Relaxed structures: Cs2AgCuO2

Films of Cs2AgCuO2 with (010) faces were cut to different thicknesses. Each has the bulk's composition, and bare surfaces. Indices refer to the conventional cell of the ordered crystal (C2/m). The in-plane lattice was held at the bulk's, and all atoms relaxed.

Cs2AgCuO2 (C2/m), relaxed in PBE (Quantum ESPRESSO):
{"group": "C2/m", "cell": {"a": 11.081, "b": 5.891, "c": 5.401, "beta": 90.17}, "sites": [["Ag", "2b", 0, 0.5, 0], ["Cs", "4i", 0.1927, 0, 0.7378], ["Cu", "2d", 0, 0.5, 0.5], ["O", "4i", 0.1274, 0.5, 0.7155]]}

The (010) surface of Cs2AgCuO2 (C2/m), 5.9 Å film, relaxed in PBE (Quantum ESPRESSO):
12
Lattice="5.4066 0.0108 0 -0.0185 11.0919 0 0 0 15.9573" pbc="T T F"
Cs 3.907 3.101 6.302
Cs 1.481 8.002 6.302
Ag 0 0 7.061
Cu 2.703 0.005 7.075
O 1.54 1.415 7.058
O 3.848 9.687 7.058
O 3.857 4.142 8.9
Ag -0.009 5.546 8.896
Cu 2.694 5.551 8.883
O 1.531 6.961 8.9
Cs 1.49 2.456 9.655
Cs 3.898 8.647 9.655

The (010) surface of Cs2AgCuO2 (C2/m), 8.9 Å film, relaxed in PBE (Quantum ESPRESSO):
18
Lattice="5.4066 0.0108 0 -0.0185 11.0919 0 0 0 18.9146" pbc="T T F"
Cs 3.771 3.22 6.549
Cs 1.617 7.882 6.549
Ag 0 0 6.558
Cu 2.703 0.005 6.633
O 1.542 1.421 6.645
O 3.846 9.682 6.645
Cs 1.127 2.111 9.457
O 3.852 4.135 9.457
Ag -0.009 5.546 9.457
Cu 2.694 5.551 9.457
O 1.536 6.967 9.457
Cs 4.261 8.992 9.457
Cu 2.703 0.005 12.282
O 1.542 1.421 12.27
O 3.846 9.682 12.27
Ag 0 0 12.356
Cs 3.771 3.22 12.366
Cs 1.617 7.882 12.366

The (010) surface of Cs2AgCuO2 (C2/m), 11.8 Å film, relaxed in PBE (Quantum ESPRESSO):
24
Lattice="5.4066 0.0108 0 -0.0185 11.0919 0 0 0 21.8719" pbc="T T F"
Cs 3.859 3.188 6.461
Cs 1.529 7.914 6.461
Ag 0 0 6.733
Cu 2.703 0.005 6.778
O 1.541 1.419 6.788
O 3.848 9.684 6.788
O 3.856 4.139 9.234
Ag -0.009 5.546 9.216
Cu 2.694 5.551 9.231
O 1.532 6.963 9.234
Cs 1.363 2.133 9.582
Cs 4.025 8.969 9.582
Cs 4.035 3.423 12.29
Cs 1.353 7.679 12.29
Cu 2.703 0.005 12.641
O 1.541 1.417 12.638
O 3.847 9.685 12.638
Ag 0 0 12.656
O 3.857 4.138 15.084
Ag -0.009 5.546 15.139
Cu 2.694 5.551 15.094
O 1.531 6.964 15.084
Cs 1.538 2.368 15.411
Cs 3.85 8.734 15.411
